Monoclinic Rb2LaInTe4 from first principles

This crystal was derived from Rb2LaYTe4 (P2/m) by replacing Y by In.

Method
We optimised the atoms and lattice with plane-wave r2SCAN in VASP, keeping the symmetry. We then ran the hybrid HSE06 (VASP) on the result. For comparison we relaxed it with PBEsol (VASP).

Computing times, on virtual CPUs of a shared AMD EPYC server
Method | k-points | One run
r2SCAN (VASP) | 4×6×3 | 4 min on 4 CPUs
PBEsol (VASP) | 4×6×3 | 2.6 min on 2 CPUs
MS1 (VASP) | 4×6×3 | 2.6 min on 6 CPUs
HSE06 (VASP) | 2×4×2 | 5.1 min on 16 CPUs
One run is the wall time to compute the 8-atom cell from scratch, at fixed geometry with those k-points, plus any analysis of its bands, orbitals and charges, which differs between methods. Semilocal runs correct the energies, forces and stresses of HSE06 (VASP) for a coarse k-mesh, and a single run's time leaves them out.

Spin-orbit coupling is left out of the properties listed below, though the crystal holds Te. The HSE06 k-mesh is coarse, which can put its gap about 0.05 eV off.

Properties
Property | Method and value
Band gap (eV) | r2SCAN gives 0.42, HSE06 gives 0.70, PBEsol gives 0.06
Formation energy (eV/atom) | r2SCAN gives −1.226, PBEsol gives −0.966
Volume per atom (Å³) | r2SCAN gives 39.06, PBEsol gives 37.59
Bulk modulus (GPa) | r2SCAN gives 27, PBEsol gives 27
Harmonic-mean electron mass (m_e) | HSE06 gives 0.159
Harmonic-mean hole mass (m_e) | r2SCAN gives 0.43, HSE06 gives 0.41

In r2SCAN the gap is direct; the valence edge is mainly Te p; the conduction edge is mainly In s and Te p.

Stability
At 0 K, the machine-learned potential SevenNet-0 finds no imaginary vibration in a supercell of 64 atoms.

Structure
data_Rb2LaInTe4
_symmetry_space_group_name_H-M 'P2/m'
_symmetry_Int_Tables_number 10
_cell_length_a 8.029
_cell_length_b 4.547
_cell_length_c 8.976
_cell_angle_alpha 90
_cell_angle_beta 107.52
_cell_angle_gamma 90
loop_
_atom_site_label
_atom_site_fract_x
_atom_site_fract_y
_atom_site_fract_z
Rb1 0 0 0
Rb2 0.5 0.5 0
In1 0.5 0 0.5
Te1 0.2449 0 0.7079
Te2 0.2877 0.5 0.3066
La1 0 0.5 0.5

Rb has 6 Te at 3.61 to 3.78 Å; La has 6 Te at 3.21 to 3.28 Å; In has 6 Te at 3.05 to 3.16 Å.